Relaxed structures: Cs2LiBiBr6

In Cs2LiBiBr6, every Bi atom was replaced by Y, Sb or La. Each began in the structure of Cs2LiBiBr6, and the atoms and the lattice relaxed within its symmetry.

Cs2LiBiBr6 (Fm-3m), relaxed in HSE06 (VASP):
{"group": "Fm-3m", "cell": {"a": 11.251}, "sites": [["Bi", "4b", 0, 0, 0.5], ["Br", "24e", 0, 0, 0.2466], ["Cs", "8c", 0.25, 0.25, 0.25], ["Li", "4a", 0, 0, 0]]}

Cs2LiBiBr6 (Fm-3m), relaxed in r2SCAN (VASP):
{"group": "Fm-3m", "cell": {"a": 11.187}, "sites": [["Bi", "4b", 0, 0, 0.5], ["Br", "24e", 0, 0, 0.2449], ["Cs", "8c", 0.25, 0.25, 0.25], ["Li", "4a", 0, 0, 0]]}

Cs2LiBiBr6 (Fm-3m), relaxed in LDA (VASP):
{"group": "Fm-3m", "cell": {"a": 10.835}, "sites": [["Bi", "4b", 0, 0, 0.5], ["Br", "24e", 0, 0, 0.2411], ["Cs", "8c", 0.25, 0.25, 0.25], ["Li", "4a", 0, 0, 0]]}

Cs2LiBiBr6 (Fm-3m), relaxed in SCAN (VASP):
{"group": "Fm-3m", "cell": {"a": 11.154}, "sites": [["Bi", "4b", 0, 0, 0.5], ["Br", "24e", 0, 0, 0.2448], ["Cs", "8c", 0.25, 0.25, 0.25], ["Li", "4a", 0, 0, 0]]}

Cs2LiBiBr6 (Fm-3m), relaxed in SCAN+rVV10 (VASP):
{"group": "Fm-3m", "cell": {"a": 11.066}, "sites": [["Bi", "4b", 0, 0, 0.5], ["Br", "24e", 0, 0, 0.2435], ["Cs", "8c", 0.25, 0.25, 0.25], ["Li", "4a", 0, 0, 0]]}

Cs2LiBiBr6 (Fm-3m), relaxed in PBE0 (VASP):
{"group": "Fm-3m", "cell": {"a": 11.234}, "sites": [["Bi", "4b", 0, 0, 0.5], ["Br", "24e", 0, 0, 0.2463], ["Cs", "8c", 0.25, 0.25, 0.25], ["Li", "4a", 0, 0, 0]]}

Cs2LiBiBr6 (Fm-3m), relaxed in WC (SIESTA):
{"group": "Fm-3m", "cell": {"a": 11.126}, "sites": [["Bi", "4b", 0, 0, 0.5], ["Br", "24e", 0, 0, 0.2436], ["Cs", "8c", 0.25, 0.25, 0.25], ["Li", "4a", 0, 0, 0]]}

Cs2LiYBr6 (Fm-3m), relaxed in HSE06 (VASP):
{"group": "Fm-3m", "cell": {"a": 11.135}, "sites": [["Br", "24e", 0, 0, 0.25], ["Cs", "8c", 0.25, 0.25, 0.25], ["Li", "4a", 0, 0, 0], ["Y", "4b", 0, 0, 0.5]]}

Cs2LiYBr6 (Fm-3m), relaxed in PBEsol (GPAW):
{"group": "Fm-3m", "cell": {"a": 10.93}, "sites": [["Br", "24e", 0, 0, 0.2478], ["Cs", "8c", 0.25, 0.25, 0.25], ["Li", "4a", 0, 0, 0], ["Y", "4b", 0, 0, 0.5]]}

Cs2LiYBr6 (Fm-3m), relaxed in r2SCAN (VASP):
{"group": "Fm-3m", "cell": {"a": 11.072}, "sites": [["Br", "24e", 0, 0, 0.2485], ["Cs", "8c", 0.25, 0.25, 0.25], ["Li", "4a", 0, 0, 0], ["Y", "4b", 0, 0, 0.5]]}

Cs2LiYBr6 (Fm-3m), relaxed in LDA (VASP):
{"group": "Fm-3m", "cell": {"a": 10.703}, "sites": [["Br", "24e", 0, 0, 0.2452], ["Cs", "8c", 0.25, 0.25, 0.25], ["Li", "4a", 0, 0, 0], ["Y", "4b", 0, 0, 0.5]]}

Cs2LiYBr6 (Fm-3m), relaxed in SCAN (VASP):
{"group": "Fm-3m", "cell": {"a": 11.038}, "sites": [["Br", "24e", 0, 0, 0.2483], ["Cs", "8c", 0.25, 0.25, 0.25], ["Li", "4a", 0, 0, 0], ["Y", "4b", 0, 0, 0.5]]}

Cs2LiYBr6 (Fm-3m), relaxed in SCAN+rVV10 (VASP):
{"group": "Fm-3m", "cell": {"a": 10.954}, "sites": [["Br", "24e", 0, 0, 0.2471], ["Cs", "8c", 0.25, 0.25, 0.25], ["Li", "4a", 0, 0, 0], ["Y", "4b", 0, 0, 0.5]]}

Cs2LiYBr6 (Fm-3m), relaxed in PBE0 (VASP):
{"group": "Fm-3m", "cell": {"a": 11.12}, "sites": [["Br", "24e", 0, 0, 0.2497], ["Cs", "8c", 0.25, 0.25, 0.25], ["Li", "4a", 0, 0, 0], ["Y", "4b", 0, 0, 0.5]]}

Cs2LiYBr6 (Fm-3m), relaxed in WC (SIESTA):
{"group": "Fm-3m", "cell": {"a": 10.961}, "sites": [["Br", "24e", 0, 0, 0.2484], ["Cs", "8c", 0.25, 0.25, 0.25], ["Li", "4a", 0, 0, 0], ["Y", "4b", 0, 0, 0.5]]}

Cs2LiSbBr6 (Fm-3m), relaxed in HSE06 (VASP):
{"group": "Fm-3m", "cell": {"a": 11.155}, "sites": [["Br", "24e", 0, 0, 0.2495], ["Cs", "8c", 0.25, 0.25, 0.25], ["Li", "4a", 0, 0, 0], ["Sb", "4b", 0, 0, 0.5]]}

Cs2LiSbBr6 (Fm-3m), relaxed in PBEsol (GPAW):
{"group": "Fm-3m", "cell": {"a": 10.969}, "sites": [["Br", "24e", 0, 0, 0.2466], ["Cs", "8c", 0.25, 0.25, 0.25], ["Li", "4a", 0, 0, 0], ["Sb", "4b", 0, 0, 0.5]]}

Cs2LiSbBr6 (Fm-3m), relaxed in r2SCAN (VASP):
{"group": "Fm-3m", "cell": {"a": 11.094}, "sites": [["Br", "24e", 0, 0, 0.2477], ["Cs", "8c", 0.25, 0.25, 0.25], ["Li", "4a", 0, 0, 0], ["Sb", "4b", 0, 0, 0.5]]}

Cs2LiSbBr6 (Fm-3m), relaxed in LDA (VASP):
{"group": "Fm-3m", "cell": {"a": 10.748}, "sites": [["Br", "24e", 0, 0, 0.2437], ["Cs", "8c", 0.25, 0.25, 0.25], ["Li", "4a", 0, 0, 0], ["Sb", "4b", 0, 0, 0.5]]}

Cs2LiSbBr6 (Fm-3m), relaxed in SCAN (VASP):
{"group": "Fm-3m", "cell": {"a": 11.071}, "sites": [["Br", "24e", 0, 0, 0.2471], ["Cs", "8c", 0.25, 0.25, 0.25], ["Li", "4a", 0, 0, 0], ["Sb", "4b", 0, 0, 0.5]]}

Cs2LiSbBr6 (Fm-3m), relaxed in SCAN+rVV10 (VASP):
{"group": "Fm-3m", "cell": {"a": 10.988}, "sites": [["Br", "24e", 0, 0, 0.246], ["Cs", "8c", 0.25, 0.25, 0.25], ["Li", "4a", 0, 0, 0], ["Sb", "4b", 0, 0, 0.5]]}

Cs2LiSbBr6 (Fm-3m), relaxed in PBE0 (VASP):
{"group": "Fm-3m", "cell": {"a": 11.139}, "sites": [["Br", "24e", 0, 0, 0.2493], ["Cs", "8c", 0.25, 0.25, 0.25], ["Li", "4a", 0, 0, 0], ["Sb", "4b", 0, 0, 0.5]]}

Cs2LiSbBr6 (Fm-3m), relaxed in WC (SIESTA):
{"group": "Fm-3m", "cell": {"a": 11.033}, "sites": [["Br", "24e", 0, 0, 0.246], ["Cs", "8c", 0.25, 0.25, 0.25], ["Li", "4a", 0, 0, 0], ["Sb", "4b", 0, 0, 0.5]]}
